Triclinic K3LuBrCl5 from first principles

K3LuBrCl5 was built from Rb3LaCl6 (R-3) by replacing La by Lu, then replacing 16.7% of the Cl by Br in an ordered pattern, then replacing Rb by K.

Our DFT code relaxed the cell in r2SCAN, with our DFT code's soft PAW datasets, plane waves to 500 eV, Gaussian smearing of 0.02 eV. A copy was also relaxed with the hybrid HSE06 (our DFT code) and PBEsol (our DFT code).

Computing times, on virtual CPUs of a shared AMD EPYC server
Method | k-points | One run
r2SCAN (our DFT code) | 4×4×4 | 2 min on 1 CPU
PBEsol (our DFT code) | 4×4×4 | 84 s on 1 CPU
r2SCAN+D3(BJ)-ATM+SOC (our DFT code) | 4×4×4 | 2 min on 4 CPUs
HLE17 (VASP) | 4×4×4 | not given
HSE06 (our DFT code) | 2×2×2 | 50 s on 1 CPU
HISS (our DFT code) | 2×2×2 | 59 s on 1 CPU
One run is the wall time to compute the 10-atom cell from scratch, at fixed geometry with those k-points, plus any analysis of its bands, orbitals and charges, which differs between methods. Semilocal runs correct the energies, forces and stresses of HSE06 (our DFT code) and HISS (our DFT code) for a coarse k-mesh, and a single run's time leaves them out.

The formation energy's elemental references include the Br2 molecule. The HSE06 k-mesh is coarse, which can put its gap about 0.05 eV off.

Method | Band gap (eV) | Formation energy (eV/atom) | Volume per atom (Å³) | Mean static permittivity
r2SCAN | 5.61 | −2.371 | 32.52 | 6.2
HSE06 | 6.14 | −2.233 | 33.55 | n/a
PBEsol | 4.94 | −2.118 | 31.90 | 6.5

In r2SCAN the gap is direct; the valence edge is mainly Br p and Cl p.

At 0 K, r2SCAN finds no imaginary vibration at the zone centre.

{"space_group": "P1 (No. 1)", "abc_angstrom": [7.411, 7.587, 7.798], "angles": [61.15, 62.84, 62.65], "sites": [["Br", "1a", 0.26, 0.6225, 0.8328], ["Cl", "1a", 0.7148, 0.3839, 0.1728], ["Cl", "1a", 0.8274, 0.3012, 0.6318], ["Cl", "1a", 0.1745, 0.6978, 0.3629], ["Cl", "1a", 0.6214, 0.8344, 0.3057], ["Cl", "1a", 0.39, 0.1594, 0.687], ["K", "1a", 0.9967, 0.0139, 0.0033], ["K", "1a", 0.2685, 0.27, 0.2917], ["K", "1a", 0.7422, 0.7184, 0.7199], ["Lu", "1a", 0.5045, 0.4986, 0.4922]]}